Relaxed structures: Mg3Rh2Cu

In Mg3Rh2Cu, every Rh atom was replaced by Pd or Pt. Each began in the structure of Mg3Rh2Cu, and the atoms and the lattice relaxed within its symmetry.

Mg3Rh2Cu (P4/mmm), relaxed in LDA (GPAW):
{"group": "P4/mmm", "cell": {"a": 3.113, "c": 8.834}, "sites": [["Cu", "1d", 0.5, 0.5, 0.5], ["Mg", "1a", 0, 0, 0], ["Mg", "2g", 0, 0, 0.329], ["Rh", "2h", 0.5, 0.5, 0.173]]}

Mg3Rh2Cu (P4/mmm), relaxed in vdW-DF2 (VASP):
{"group": "P4/mmm", "cell": {"a": 3.238, "c": 9.234}, "sites": [["Cu", "1d", 0.5, 0.5, 0.5], ["Mg", "1a", 0, 0, 0], ["Mg", "2g", 0, 0, 0.3258], ["Rh", "2h", 0.5, 0.5, 0.1726]]}

Mg3Rh2Cu (P4/mmm), relaxed in rSCAN (VASP):
{"group": "P4/mmm", "cell": {"a": 3.146, "c": 8.976}, "sites": [["Cu", "1d", 0.5, 0.5, 0.5], ["Mg", "1a", 0, 0, 0], ["Mg", "2g", 0, 0, 0.3271], ["Rh", "2h", 0.5, 0.5, 0.1727]]}

Mg3Rh2Cu (P4/mmm), relaxed in HSE06 (our DFT code):
{"group": "P4/mmm", "cell": {"a": 3.154, "c": 9.029}, "sites": [["Cu", "1d", 0.5, 0.5, 0.5], ["Mg", "1a", 0, 0, 0], ["Mg", "2g", 0, 0, 0.324], ["Rh", "2h", 0.5, 0.5, 0.1719]]}

Mg3Pd2Cu (P4/mmm), relaxed in PBEsol (our DFT code):
{"group": "P4/mmm", "cell": {"a": 3.064, "c": 9.817}, "sites": [["Cu", "1d", 0.5, 0.5, 0.5], ["Mg", "1a", 0, 0, 0], ["Mg", "2g", 0, 0, 0.3357], ["Pd", "2h", 0.5, 0.5, 0.1681]]}

Mg3Pd2Cu (P4/mmm), relaxed in LDA (GPAW):
{"group": "P4/mmm", "cell": {"a": 3.031, "c": 9.658}, "sites": [["Cu", "1d", 0.5, 0.5, 0.5], ["Mg", "1a", 0, 0, 0], ["Mg", "2g", 0, 0, 0.3361], ["Pd", "2h", 0.5, 0.5, 0.1686]]}

Mg3Pd2Cu (P4/mmm), relaxed in vdW-DF2 (VASP):
{"group": "P4/mmm", "cell": {"a": 3.237, "c": 9.68}, "sites": [["Cu", "1d", 0.5, 0.5, 0.5], ["Mg", "1a", 0, 0, 0], ["Mg", "2g", 0, 0, 0.3353], ["Pd", "2h", 0.5, 0.5, 0.1701]]}

Mg3Pd2Cu (P4/mmm), relaxed in rSCAN (VASP):
{"group": "P4/mmm", "cell": {"a": 3.08, "c": 9.786}, "sites": [["Cu", "1d", 0.5, 0.5, 0.5], ["Mg", "1a", 0, 0, 0], ["Mg", "2g", 0, 0, 0.3359], ["Pd", "2h", 0.5, 0.5, 0.1684]]}

Mg3Pd2Cu (P4/mmm), relaxed in HSE06 (our DFT code):
{"group": "P4/mmm", "cell": {"a": 3.097, "c": 9.891}, "sites": [["Cu", "1d", 0.5, 0.5, 0.5], ["Mg", "1a", 0, 0, 0], ["Mg", "2g", 0, 0, 0.3334], ["Pd", "2h", 0.5, 0.5, 0.1667]]}

Mg3Pt2Cu (P4/mmm), relaxed in PBEsol (our DFT code):
{"group": "P4/mmm", "cell": {"a": 3.0, "c": 10.17}, "sites": [["Cu", "1d", 0.5, 0.5, 0.5], ["Mg", "1a", 0, 0, 0], ["Mg", "2g", 0, 0, 0.3336], ["Pt", "2h", 0.5, 0.5, 0.1688]]}

Mg3Pt2Cu (P4/mmm), relaxed in rSCAN (VASP):
{"group": "P4/mmm", "cell": {"a": 3.035, "c": 9.979}, "sites": [["Cu", "1d", 0.5, 0.5, 0.5], ["Mg", "1a", 0, 0, 0], ["Mg", "2g", 0, 0, 0.3334], ["Pt", "2h", 0.5, 0.5, 0.1687]]}

Mg3Pt2Cu (P4/mmm), relaxed in HSE06 (our DFT code):
{"group": "P4/mmm", "cell": {"a": 3.053, "c": 10.022}, "sites": [["Cu", "1d", 0.5, 0.5, 0.5], ["Mg", "1a", 0, 0, 0], ["Mg", "2g", 0, 0, 0.3295], ["Pt", "2h", 0.5, 0.5, 0.1667]]}
